Relaxed structures: CsKAuP

In CsKAuP at 2 GPa, every P atom was replaced by As or Sb. Each began in the structure of CsKAuP, and the atoms and the lattice relaxed at 2 GPa within its symmetry.

CsKAuP (P21/m), at 2 GPa, relaxed in r2SCAN+D4:
{"group": "P2_1/m", "cell": {"a": 6.093, "b": 6.089, "c": 6.563, "beta": 107.71}, "sites": [["Au", "2a", 0, 0, 0], ["Cs", "2e", 0.4482, 0.75, 0.8231], ["K", "2e", 0.1962, 0.25, 0.5006], ["P", "2e", 0.2148, 0.75, 0.2696]]}

CsKAuAs (P21/m), at 2 GPa, relaxed in r2SCAN:
{"group": "P2_1/m", "cell": {"a": 6.136, "b": 6.195, "c": 6.793, "beta": 107.83}, "sites": [["As", "2e", 0.219, 0.75, 0.2788], ["Au", "2a", 0, 0, 0], ["Cs", "2e", 0.447, 0.75, 0.8297], ["K", "2e", 0.1945, 0.25, 0.4896]]}

CsKAuAs (P21/m), at 2 GPa, relaxed in PBEsol:
{"group": "P2_1/m", "cell": {"a": 6.113, "b": 6.06, "c": 6.66, "beta": 107.13}, "sites": [["As", "2e", 0.2294, 0.75, 0.2794], ["Au", "2a", 0, 0, 0], ["Cs", "2e", 0.4513, 0.75, 0.8286], ["K", "2e", 0.1898, 0.25, 0.4962]]}

CsKAuSb (P21/m), at 2 GPa, relaxed in r2SCAN:
{"group": "P2_1/m", "cell": {"a": 6.188, "b": 6.513, "c": 7.263, "beta": 108.97}, "sites": [["Au", "2a", 0, 0, 0], ["Cs", "2e", 0.4477, 0.75, 0.8455], ["K", "2e", 0.1903, 0.25, 0.4654], ["Sb", "2e", 0.2162, 0.75, 0.2883]]}

CsKAuSb (P21/m), at 2 GPa, relaxed in PBEsol:
{"group": "P2_1/m", "cell": {"a": 6.183, "b": 6.324, "c": 7.109, "beta": 108.04}, "sites": [["Au", "2a", 0, 0, 0], ["Cs", "2e", 0.4516, 0.75, 0.8423], ["K", "2e", 0.1835, 0.25, 0.474], ["Sb", "2e", 0.2324, 0.75, 0.2889]]}

CsKAuSb (P21/m), at 2 GPa, relaxed in r2SCAN+D4:
{"group": "P2_1/m", "cell": {"a": 6.165, "b": 6.468, "c": 7.234, "beta": 108.76}, "sites": [["Au", "2a", 0, 0, 0], ["Cs", "2e", 0.4475, 0.75, 0.8446], ["K", "2e", 0.1894, 0.25, 0.4665], ["Sb", "2e", 0.2189, 0.75, 0.2891]]}
